Relaxed structures: InAl3B2N6

In InAl3B2N6 at 10 GPa, every In atom was replaced by Sc or Y. Each began in the structure of InAl3B2N6, and the atoms and the lattice relaxed at 10 GPa within its symmetry.

InAl3B2N6 (P3m1), at 10 GPa, relaxed in SCAN (VASP):
{"group": "P3m1", "cell": {"a": 2.956, "c": 14.701}, "sites": [["Al", "1a", 0, 0, 0.163], ["Al", "1a", 0, 0, 0.504], ["Al", "1c", "2/3", "1/3", 0.3337], ["B", "1c", "2/3", "1/3", 0.0164], ["B", "1c", "2/3", "1/3", 0.6651], ["In", "1a", 0, 0, 0.8375], ["N", "1a", 0, 0, 0.2875], ["N", "1a", 0, 0, 0.6298], ["N", "1a", 0, 0, 0.9821], ["N", "1c", "2/3", "1/3", 0.1181], ["N", "1c", "2/3", "1/3", 0.4579], ["N", "1c", "2/3", "1/3", 0.7649]]}

ScAl3B2N6 (P3m1), at 10 GPa, relaxed in SCAN (VASP):
{"group": "P3m1", "cell": {"a": 2.957, "c": 14.495}, "sites": [["Al", "1a", 0, 0, 0.1596], ["Al", "1a", 0, 0, 0.5037], ["Al", "1c", "2/3", "1/3", 0.3317], ["B", "1c", "2/3", "1/3", 0.0144], ["B", "1c", "2/3", "1/3", 0.6683], ["N", "1a", 0, 0, 0.2869], ["N", "1a", 0, 0, 0.6332], ["N", "1a", 0, 0, 0.9802], ["N", "1c", "2/3", "1/3", 0.1177], ["N", "1c", "2/3", "1/3", 0.459], ["N", "1c", "2/3", "1/3", 0.7702], ["Sc", "1a", 0, 0, 0.8352]]}

YAl3B2N6 (P3m1), at 10 GPa, relaxed in SCAN (VASP):
{"group": "P3m1", "cell": {"a": 2.984, "c": 14.79}, "sites": [["Al", "1a", 0, 0, 0.1643], ["Al", "1a", 0, 0, 0.4997], ["Al", "1c", "2/3", "1/3", 0.3322], ["B", "1c", "2/3", "1/3", 0.023], ["B", "1c", "2/3", "1/3", 0.6595], ["N", "1a", 0, 0, 0.2893], ["N", "1a", 0, 0, 0.6261], ["N", "1a", 0, 0, 0.9892], ["N", "1c", "2/3", "1/3", 0.1243], ["N", "1c", "2/3", "1/3", 0.457], ["N", "1c", "2/3", "1/3", 0.7591], ["Y", "1a", 0, 0, 0.8363]]}
